Monoclinic In4AlP5 from first principles

This crystal was derived from In4AlAs5 (Cm; itself made from InAs by substitution) by replacing As by P.

We optimised the atoms and lattice with plane-wave PBEsol in VASP, keeping the symmetry. For comparison we relaxed it with the machine-learned potential PET-OMAD-S.

Computing times, on virtual CPUs of a shared server
Method | k-points | One run
PBEsol (VASP) | 6×6×6 | 4 min on 2 CPUs
PET-OMAD-S | n/a | under 1 s on 1 CPU
One run is the wall time to compute the 10-atom cell from scratch, at fixed geometry with those k-points, plus any analysis of its bands, orbitals and charges, which differs between methods.

The formation energy's elemental references include orthorhombic P.

The crystal is monoclinic, Cm (No. 8), with a = 13.578 Å, b = 4.099 Å, c = 10.031 Å, β = 119.5°. Its sites are Al 2a (0.3995, 0, 0.3502); P 2a (0.0025, 0, 0.9974), 2a (0.8110, 0, 0.2187), 2a (0.5883, 0, 0.3961), 2a (0.3957, 0, 0.5839), 2a (0.2023, 0, 0.8036); In 2a (0.6037, 0, 0.1530), 2a (0.1960, 0, 0.5466), 2a (0.9974, 0, 0.7413), 2a (0.8035, 0, 0.9593). Al has 4 P at 2.37 to 2.41 Å; In has 4 P at 2.53 to 2.55 Å.

At 0 K, PET-OMAD-S finds no imaginary vibration in a supercell of 80 atoms.

Band gap (eV): PBEsol gives 0.98
Formation energy (eV/atom): PBEsol gives −0.272, PET-OMAD-S gives −0.270
Volume per atom (Å³): PBEsol gives 24.29, PET-OMAD-S gives 24.29
Bulk modulus (GPa): PET-OMAD-S gives 68
Harmonic-mean electron mass (m_e): PBEsol gives 0.082
Harmonic-mean hole mass (m_e): PBEsol gives 0.17

In PBEsol the gap is direct; the valence edge is mainly P p; the conduction edge is mainly P s and In s. The tight-binding model GFN1-xTB has no result, as it failed a test of convergence.